Computed properties of MgLa2Cu3Al4 (P-4m2)

This crystal was derived from MgLa2Zn3Al4 (P-4m2) by replacing Zn by Cu.

Our DFT code relaxed the cell in r2SCAN, with our DFT code's soft PAW datasets, plane waves to 500 eV, Gaussian smearing of 0.1 eV. A copy was also relaxed with the hybrid HSE06 (our DFT code), PBEsol (our DFT code) and the machine-learned potential PET-OMAD-S.

Computing times, on virtual CPUs of a shared AMD EPYC server
Method | k-points | One run
r2SCAN (our DFT code) | 8×8×3 | 58 s on 1 CPU
r2SCAN (VASP) | 8×8×3 | not given
PBEsol (our DFT code) | 8×8×3 | 28 s on 1 CPU
r2SCAN+SOC (our DFT code) | 8×8×3 | 2.4 min on 8 CPUs
HSE06 (our DFT code) | 8×8×3 | 2.7 min on 6 CPUs
PET-OMAD-S | n/a | under 1 s on 1 CPU
One run is the wall time to compute the 10-atom cell from scratch, at fixed geometry with those k-points, plus any analysis of its bands, orbitals and charges, which differs between methods.

HSE06 tends to make a metal's bands too wide and its moments too large, so a GGA is often nearer to measurement. The density of states is a broadened average over interpolated bands, and can be 20% or more from the value at the Fermi level itself.

Property | r2SCAN | HSE06 | PBEsol | PET-OMAD-S
Formation energy (eV/atom) | −0.359 | −0.376 | −0.323 | −0.299
Volume per atom (Å³) | 19.87 | 20.13 | 19.39 | 19.20
Bulk modulus (GPa) | 78 | 73 | 80 | 72
Density of states at E_F (states/eV per atom) | 0.63 | 0.55 | 0.71 | n/a
Shear modulus (GPa) | 38 | 36 | 35 | 22
Debye temperature from elasticity (K) | 339 | 330 | 325 | 258
Highest phonon at Γ (cm⁻¹) | n/a | 312 | 328 | 327

It has no band gap in r2SCAN. It has none in HSE06 either.

At 0 K, PBEsol finds no imaginary vibration at the zone centre.

data_MgLa2Cu3Al4
_symmetry_space_group_name_H-M 'P-4m2'
_symmetry_Int_Tables_number 115
_cell_length_a 4.307
_cell_length_b 4.307
_cell_length_c 10.712
_cell_angle_alpha 90
_cell_angle_beta 90
_cell_angle_gamma 90
loop_
_atom_site_label
_atom_site_fract_x
_atom_site_fract_y
_atom_site_fract_z
Mg1 0 0 0
Al1 0.5 0.5 0.5
Al2 0 0 0.5
Al3 0.5 0 0.1498
Cu1 0.5 0.5 0
Cu2 0.5 0 0.3789
La1 0 0.5 0.2607